V3Ag2GaO8 (C2/m)

The starting structure is that of Li2Mn3GaO8 (P2/c), with Mn replaced by V, and Li replaced by Ag.

Method
VASP relaxed the atoms and the lattice in PBE+U, with PBE PAW potentials (O, V_pv, Ga_d, Ag), a 520 eV cutoff, Gaussian smearing of 0.05 eV, U = 3.25 eV on V d and 5×4×3 k-points along the computed cell's own vectors. r2SCAN was run once at that geometry, with no U, from the same starting spins. The spins are collinear and spin–orbit coupling is left out, so no moment has an orbital part. An atom's moment is the part within a sphere round it, so the atoms' moments needn't add up to the cell's. In a test, such moments on V to Ni lay typically 0.2 to 0.4 μB from measured ordered moments. In a test, a search of spin orders like the one below ended with antiparallel spins for three in four known antiferromagnets, and with parallel ones for seven in eight ferromagnets.

Computing times, on virtual CPUs of a shared Intel Xeon server
Method | k-points | Work | Runs | Total CPU time
PBE+U (VASP) | 5×4×3 | 1 cell of 28 atoms, relaxed | 15 | 73 h
r2SCAN (VASP) | 5×4×3 | 1 cell of 28 atoms, fixed geometry | 1 | 3.6 h
A total includes any relaxation, mostly from another method's geometry, and further runs for band edges, spin states, other properties or references, whose cells and meshes can differ.

The PBE+U formation energy is against the pure elements, each relaxed by the same method but with no U on V. It includes the fitted corrections of Wang et al. (2021) that the Materials Project uses: −0.687 eV for each O and −1.700 eV for each V. In a test on known compounds, such values lay typically 0.05 eV per atom from measured enthalpies, and over 0.18 in one case of ten. It doesn't show whether the crystal is stable against other compounds.

Structure
The crystal is monoclinic (C2/m). Its 28-atom cell in extended XYZ format, in Å:
28
Lattice="6.4149 0 -0.0519 0 6.2123 0 -6.4771 0 8.5755" pbc="T T T"
O 5.134 4.659 0.073
O 1.895 1.553 4.361
O -1.957 4.659 4.162
O -5.196 1.553 8.45
O 1.282 4.659 0.101
O -1.957 1.553 4.389
O 0.023 5.969 1.929
O -3.215 2.863 6.217
O 0.023 3.35 1.929
O -3.215 0.243 6.217
O 3.153 3.35 2.307
O -0.085 0.243 6.594
O 3.153 5.969 2.307
O -0.085 2.863 6.594
O 1.895 4.659 4.135
O -1.344 1.553 8.422
V -3.239 0 4.288
V -3.239 3.106 4.288
V -4.858 1.553 6.432
V 0 3.106 0
V 0 0 0
V -1.619 4.659 2.144
Ga 1.588 4.659 2.118
Ga -1.65 1.553 6.406
Ag -3.29 4.659 7.583
Ag -0.052 1.553 3.295
Ag -0.011 4.659 5.229
Ag 3.228 1.553 0.941

Spin moments in μB, in the same order of atoms:
PBE+U: −0.03 −0.03 −0.03 −0.03 −0.01 −0.01 −0.04 −0.04 −0.04 −0.04 −0.04 −0.04 −0.04 −0.04 −0.01 −0.01 1.11 1.12 1.90 1.12 1.11 1.90 0.02 0.02 −0.04 −0.04 −0.04 −0.04
r2SCAN: −0.04 −0.04 −0.04 −0.04 −0.01 −0.01 −0.05 −0.05 −0.05 −0.05 −0.05 −0.05 −0.05 −0.05 −0.01 −0.01 1.15 1.15 1.81 1.15 1.15 1.81 0.03 0.03 −0.05 −0.05 −0.05 −0.05

Results
Net spin moment of the 28-atom cell: PBE+U gives 8.00 μB, r2SCAN gives 8.00 μB
Formation energy: PBE+U gives −1.902 eV/atom
Volume: PBE+U gives 12.13 Å³ per atom

In PBE+U the state given has parallel spins, and a gap at the computed k-points. Its spins started with sizes of 3 μB on V. The crystal was first relaxed from a start with parallel spins, and two other patterns of signs were then tried at that geometry. The first state is the one given. The nearest other had antiparallel spins that cancel, and lay 2 meV per atom of V above it. So small a difference leaves the true order open. The relaxation kept the symmetry of the atoms and their starting spins. Any distortions of under 0.02 Å were then averaged out. The crystal started in the space group P2/c and ended in C2/m.